Relaxed structures: Sn3As2SeS5

Biaxial strain was applied to Sn3As2SeS5 in the (010) plane. Positive strain is tensile. Indices refer to the conventional cell of the ordered crystal (P1). On the hexagonal axes of the simpler crystal in which Se and S aren't told apart, (010) is of the type {10-10}. The atoms and the rest of the lattice relaxed, so that the only stress is the imposed one.

Sn3As2SeS5 (P1), relaxed in SOGGA (VASP):
11
Lattice="-0.0376 -3.8148 5.9404 0.0717 -3.2096 -5.8472 6.4889 -0.0295 0.015" pbc="T T T"
S 1.715 -2.621 -3.66
As 0.523 -3.378 -1.866
Sn 3.828 -3.36 -1.908
Se 1.791 -5.453 -1.504
S 1.696 -2.178 -0.336
Sn 6.421 -0.064 0.059
S 4.879 -4.774 0.393
S 4.744 -1.701 1.716
Sn 2.723 -3.715 1.917
As 6.004 -3.607 2.005
S 4.778 -4.449 3.74

Sn3As2SeS5 (P1), -1% biaxial strain in the (010) plane, relaxed in PBEsol (our DFT code):
11
Lattice="-0.0992 -3.7065 6.052 0.1003 -3.2542 -6.0466 6.4761 0.0011 -0.0331" pbc="T T T"
S 1.694 -2.621 -3.802
As 0.528 -3.36 -1.979
Sn 3.827 -3.371 -2.036
Se 1.762 -5.452 -1.651
S 1.727 -2.167 -0.457
Sn 6.41 -0.032 0.01
S 4.813 -4.694 0.374
S 4.725 -1.612 1.72
Sn 2.681 -3.601 1.91
As 5.954 -3.537 1.99
S 4.741 -4.351 3.75

Sn3As2SeS5 (P1), -0.5% biaxial strain in the (010) plane, relaxed in PBEsol (our DFT code):
11
Lattice="-0.0841 -3.7304 6.0126 0.0852 -3.2655 -6.0012 6.5088 0.0011 -0.0164" pbc="T T T"
S 1.7 -2.629 -3.774
As 0.529 -3.374 -1.958
Sn 3.837 -3.381 -2.013
Se 1.772 -5.463 -1.625
S 1.721 -2.179 -0.433
Sn 6.444 -0.031 0.026
S 4.846 -4.719 0.375
S 4.749 -1.634 1.716
Sn 2.703 -3.628 1.912
As 5.984 -3.556 1.988
S 4.773 -4.379 3.744

Sn3As2SeS5 (P1), +0.5% biaxial strain in the (010) plane, relaxed in PBEsol (our DFT code):
11
Lattice="-0.0588 -3.7744 5.9355 0.06 -3.2919 -5.9164 6.5742 0.0011 0.012" pbc="T T T"
S 1.715 -2.644 -3.725
Sn 3.86 -3.408 -1.974
As 0.535 -3.398 -1.924
Se 1.786 -5.485 -1.583
S 1.714 -2.199 -0.392
Sn 6.513 -0.031 0.054
S 4.908 -4.773 0.375
S 4.799 -1.677 1.709
Sn 2.747 -3.676 1.912
As 6.041 -3.598 1.982
S 4.833 -4.435 3.732

Sn3As2SeS5 (P1), +1% biaxial strain in the (010) plane, relaxed in PBEsol (our DFT code):
11
Lattice="-0.046 -3.799 5.8973 0.0473 -3.3024 -5.8712 6.6069 0.0011 0.0266" pbc="T T T"
S 1.724 -2.651 -3.699
Sn 3.873 -3.422 -1.953
As 0.54 -3.41 -1.905
Se 1.794 -5.496 -1.557
S 1.71 -2.208 -0.368
Sn 6.547 -0.031 0.069
S 4.938 -4.8 0.377
S 4.823 -1.698 1.706
Sn 2.768 -3.702 1.912
As 6.069 -3.62 1.982
S 4.862 -4.464 3.727

Sn3As2SeS5 (P1), +1% biaxial strain in the (010) plane, relaxed in SOGGA (VASP):
11
Lattice="0.001 -3.8827 5.8555 0.0392 -3.2179 -5.728 6.5538 -0.0353 0.0552" pbc="T T T"
S 1.755 -2.655 -3.59
As 0.541 -3.411 -1.814
Sn 3.867 -3.378 -1.838
Se 1.824 -5.472 -1.415
S 1.679 -2.197 -0.274
Sn 6.489 -0.069 0.1
S 4.95 -4.84 0.416
S 4.78 -1.754 1.701
Sn 2.759 -3.788 1.92
As 6.055 -3.649 2.02
S 4.826 -4.502 3.744

Sn3As2SeS5 (P1), +1% biaxial strain in the (010) plane, other dimensions held, relaxed in PBEsol (our DFT code):
11
Lattice="-0.0716 -3.7903 5.9741 0.0728 -3.3111 -5.9581 6.6069 0.0011 -0.0017" pbc="T T T"
S 1.719 -2.649 -3.745
Sn 3.868 -3.435 -1.994
As 0.54 -3.41 -1.943
Se 1.784 -5.509 -1.616
S 1.719 -2.22 -0.402
Sn 6.55 -0.03 0.04
S 4.931 -4.787 0.368
S 4.829 -1.689 1.727
Sn 2.778 -3.687 1.92
As 6.067 -3.618 1.983
S 4.863 -4.468 3.732
